Relaxed structures: Hf4CN3

One point defect at a time was put into Hf4CN3: N-on-C antisite; N interstitial. The perfect cell has 32 atoms. Its lattice was held, and the atoms relaxed.

A neutral N-on-C antisite in Hf4CN3 (Pm-3m), 32-atom cell, relaxed in PBE (VASP):
{"group": "Im-3m", "cell": {"a": 9.126}, "sites": [["C", "6b", 0, 0, 0.5], ["Hf", "8c", 0.25, 0.25, 0.25], ["Hf", "12d", 0, 0.25, 0.5], ["Hf", "12e", 0, 0, 0.2527], ["N", "2a", 0, 0, 0], ["N", "24h", 0, 0.2488, 0.2488]]}

A neutral N interstitial in Hf4CN3 (Pm-3m), 32-atom cell, relaxed in r2SCAN (VASP):
{"group": "R3m", "cell": {"a": 12.846, "c": 7.866}, "sites": [["C", "3a", 0, 0, 0.5053], ["C", "9b", 0.0023, 0.5011, 0.5047], ["Hf", "3a", 0, 0, 0.034], ["Hf", "9b", 0.001, 0.5005, 0.0046], ["Hf", "9b", 0.0825, 0.1649, 0.677], ["Hf", "9b", 0.1798, 0.0899, 0.3422], ["Hf", "18c", 0.0845, 0.4153, 0.6684], ["N", "3a", 0, 0, 0.3212], ["N", "9b", 0.0922, 0.1845, 0.1624], ["N", "9b", 0.1628, 0.0814, 0.8434], ["N", "18c", 0.0831, 0.4162, 0.1711]]}

A neutral N interstitial in Hf4CN3 (Pm-3m), 32-atom cell, relaxed in PBE (VASP):
{"group": "R3m", "cell": {"a": 12.905, "c": 7.903}, "sites": [["C", "3a", 0, 0, 0.5036], ["C", "9b", 0.0026, 0.5013, 0.5044], ["Hf", "3a", 0, 0, 0.0334], ["Hf", "9b", 0.0011, 0.5006, 0.0047], ["Hf", "9b", 0.0825, 0.1649, 0.6767], ["Hf", "9b", 0.1803, 0.0902, 0.3421], ["Hf", "18c", 0.0844, 0.4153, 0.6685], ["N", "3a", 0, 0, 0.3212], ["N", "9b", 0.092, 0.1839, 0.1628], ["N", "9b", 0.1628, 0.0814, 0.8435], ["N", "18c", 0.0829, 0.4161, 0.1713]]}
